Relaxed structures: Pb6Cd2S3Se5

In Pb6Cd2S3Se5, every Cd atom was replaced by Zn or Hg. Each began in the structure of Pb6Cd2S3Se5, and the atoms and the lattice relaxed within its symmetry.

Pb6Cd2S3Se5 (Pm), unstable to distortion according to a learned potential, relaxed in PBEsol (VASP):
{"group": "Pm", "cell": {"a": 7.245, "b": 4.183, "c": 13.834, "beta": 100.07}, "sites": [["Cd", "1a", 0.9979, 0, 0.9991], ["Cd", "1b", 0.5012, 0.5, 0.9978], ["Pb", "1a", 0.2545, 0, 0.7611], ["Pb", "1a", 0.5059, 0, 0.5019], ["Pb", "1a", 0.7399, 0, 0.237], ["Pb", "1b", 0.2503, 0.5, 0.2343], ["Pb", "1b", 0.7536, 0.5, 0.7618], ["Pb", "1b", 0.9963, 0.5, 0.5051], ["S", "1a", 0.3721, 0, 0.1078], ["S", "1a", 0.6273, 0, 0.8893], ["S", "1a", 0.8774, 0, 0.6343], ["Se", "1a", 0.124, 0, 0.3711], ["Se", "1b", 0.1349, 0.5, 0.896], ["Se", "1b", 0.378, 0.5, 0.6313], ["Se", "1b", 0.6221, 0.5, 0.3685], ["Se", "1b", 0.8646, 0.5, 0.1036]]}

Pb6Zn2S3Se5 (Pm), relaxed in PBEsol (VASP):
{"group": "Pm", "cell": {"a": 7.18, "b": 4.143, "c": 14.435, "beta": 99.55}, "sites": [["Pb", "1a", 0.3949, 0, 0.7696], ["Pb", "1a", 0.553, 0, 0.2467], ["Pb", "1a", 0.9819, 0, 0.5045], ["Pb", "1b", 0.0709, 0.5, 0.2483], ["Pb", "1b", 0.478, 0.5, 0.5026], ["Pb", "1b", 0.9068, 0.5, 0.7692], ["S", "1a", 0.0995, 0, 0.872], ["S", "1a", 0.2653, 0, 0.3539], ["S", "1a", 0.8484, 0, 0.0944], ["Se", "1a", 0.6838, 0, 0.6171], ["Se", "1b", 0.186, 0.5, 0.6194], ["Se", "1b", 0.3409, 0.5, 0.0906], ["Se", "1b", 0.6057, 0.5, 0.8758], ["Se", "1b", 0.7651, 0.5, 0.3588], ["Zn", "1a", 0.143, 0, 0.0328], ["Zn", "1b", 0.6767, 0.5, 0.0444]]}

Pb6Hg2S3Se5 (Pm), relaxed in PBEsol (VASP):
{"group": "Pm", "cell": {"a": 7.386, "b": 4.292, "c": 14.075, "beta": 104.63}, "sites": [["Hg", "1a", 0.0027, 0, 0.0011], ["Hg", "1b", 0.5108, 0.5, 0.0051], ["Pb", "1a", 0.0035, 0, 0.4977], ["Pb", "1a", 0.4805, 0, 0.7593], ["Pb", "1a", 0.5107, 0, 0.245], ["Pb", "1b", 0.0154, 0.5, 0.2423], ["Pb", "1b", 0.492, 0.5, 0.4957], ["Pb", "1b", 0.9889, 0.5, 0.7604], ["S", "1a", 0.1854, 0, 0.8792], ["S", "1a", 0.2682, 0, 0.3693], ["S", "1a", 0.8165, 0, 0.1215], ["Se", "1a", 0.7264, 0, 0.6252], ["Se", "1b", 0.2315, 0.5, 0.6278], ["Se", "1b", 0.2957, 0.5, 0.1168], ["Se", "1b", 0.7042, 0.5, 0.8826], ["Se", "1b", 0.7676, 0.5, 0.3709]]}

Pb6Zn2S3Se5 (Pm), held on the lattice of Pb6Cd2S3Se5, relaxed in r2SCAN (VASP):
{"group": "Pm", "cell": {"a": 7.342, "b": 4.217, "c": 14.085, "beta": 99.81}, "sites": [["Pb", "1a", 0.2386, 0, 0.7697], ["Pb", "1a", 0.4983, 0, 0.5042], ["Pb", "1a", 0.7305, 0, 0.2359], ["Pb", "1b", 0.0034, 0.5, 0.4982], ["Pb", "1b", 0.2569, 0.5, 0.2224], ["Pb", "1b", 0.7608, 0.5, 0.7533], ["S", "1a", 0.3898, 0, 0.1264], ["S", "1a", 0.6251, 0, 0.8942], ["S", "1a", 0.8866, 0, 0.6469], ["Se", "1a", 0.1362, 0, 0.3852], ["Se", "1b", 0.1696, 0.5, 0.9148], ["Se", "1b", 0.3895, 0.5, 0.6377], ["Se", "1b", 0.6247, 0.5, 0.3664], ["Se", "1b", 0.8468, 0.5, 0.0844], ["Zn", "1a", 0.923, 0, 0.994], ["Zn", "1b", 0.5202, 0.5, 0.9662]]}

Pb6Zn2S3Se5 (Pm), held on the lattice of Pb6Cd2S3Se5, relaxed in PBEsol (VASP):
{"group": "Pm", "cell": {"a": 7.245, "b": 4.183, "c": 13.834, "beta": 100.07}, "sites": [["Pb", "1a", 0.2439, 0, 0.7661], ["Pb", "1a", 0.5, 0, 0.5003], ["Pb", "1a", 0.7342, 0, 0.2305], ["Pb", "1b", 0.0011, 0.5, 0.4988], ["Pb", "1b", 0.2541, 0.5, 0.2219], ["Pb", "1b", 0.7623, 0.5, 0.7577], ["S", "1a", 0.384, 0, 0.1197], ["S", "1a", 0.6275, 0, 0.8988], ["S", "1a", 0.8833, 0, 0.6451], ["Se", "1a", 0.1303, 0, 0.38], ["Se", "1b", 0.1547, 0.5, 0.9198], ["Se", "1b", 0.3832, 0.5, 0.641], ["Se", "1b", 0.6209, 0.5, 0.3687], ["Se", "1b", 0.8477, 0.5, 0.0897], ["Zn", "1a", 0.9535, 0, 0.9878], ["Zn", "1b", 0.5196, 0.5, 0.9742]]}
